Crystal record: MgNbZn2 (Fm-3m)

This crystal was derived from MgTiZn2 (Fm-3m) by replacing Ti by Nb.

Method
Our DFT code relaxed the cell in r2SCAN, with our DFT code's soft PAW datasets, plane waves to 500 eV, Gaussian smearing of 0.1 eV. A copy was also relaxed with PBEsol (our DFT code).

Computing times, on virtual CPUs of a shared AMD EPYC server
Method | k-points | One run
r2SCAN (our DFT code) | 11×11×11 | 22 s on 1 CPU
PBEsol (our DFT code) | 11×11×11 | 19 s on 1 CPU
TPSS (VASP) | 11×11×11 | not given
HSE06 (our DFT code) | 9×9×9 | 32 s on 4 CPUs
HSE12 (our DFT code) | 9×9×9 | 32 s on 4 CPUs
PBEsol+DMFT (w2dynamics) | 16×16×16 | not given
One run is the wall time to compute the 4-atom cell from scratch, at fixed geometry with those k-points, plus any analysis of its bands, orbitals and charges, which differs between methods. DMFT's k-points and times are for primitive cells, which can have fewer atoms, and one run covers its bands and all the iterations of its loop.

The plasma energy is the unscreened one, from the bands' slopes on the Fermi surface, which was sampled on a fine grid of its own, and not on the k-mesh. It is not the plasmon's energy, which is shifted by transitions between bands. Among metals that have been measured, Drude fits to optical data mostly come within 10% of such values for simple and noble metals. They are up to about 40% lower for transition metals and their compounds, and lower still for strongly correlated ones. The resistivity is only the part that phonons cause in a perfect, ordered crystal, by the Boltzmann equation with harmonic phonons and no thermal expansion. In tests, half of 74 compounds measured 1.1 to 2 times r2SCAN's value, or 1.2 to 2.1 times PBEsol's, in part from their defects. A quarter measured more, carbides often several times as much, and a few about a third less than was computed. With a mean free path under about 3 nm a real metal's resistivity begins to saturate. That is left out, and may be why PBEsol puts titanium's and vanadium's about 25% high.

Properties
Property | r2SCAN | PBEsol
Formation energy (eV/atom) | 0.110 | 0.119
Volume per atom (Å³) | 16.18 | 15.92
Resistivity from phonons at 300 K (mean over directions), in μΩ cm | n/a | 37.7
Drude plasma energy (mean over directions), in eV | 4.53 | 4.50

It has no band gap in r2SCAN, and the states at the Fermi level are mainly Nb d. It has none in HSE06 or HSE12 either. Dynamical mean-field theory (PBEsol+DMFT in w2dynamics; U = 3 eV and J = 0.48 eV on Nb d) describes the paramagnet at 600 K. Such results depend on U and J. The paramagnet is a Fermi liquid. It has a mass enhancement of 1.4 and no large unscreened d moment.

Stability
At 0 K, r2SCAN finds an imaginary vibration in a supercell of 256 atoms, which may only come from too few k-points, though PBEsol finds no imaginary vibration in a supercell of 256 atoms. In r2SCAN it is unstable against its elements.

Structure
data_MgNbZn2
_symmetry_space_group_name_H-M 'Fm-3m'
_symmetry_Int_Tables_number 225
_cell_length_a 6.373
_cell_length_b 6.373
_cell_length_c 6.373
_cell_angle_alpha 90
_cell_angle_beta 90
_cell_angle_gamma 90
loop_
_atom_site_label
_atom_site_fract_x
_atom_site_fract_y
_atom_site_fract_z
Mg1 0 0 0
Nb1 0 0 0.5
Zn1 0.25 0.25 0.25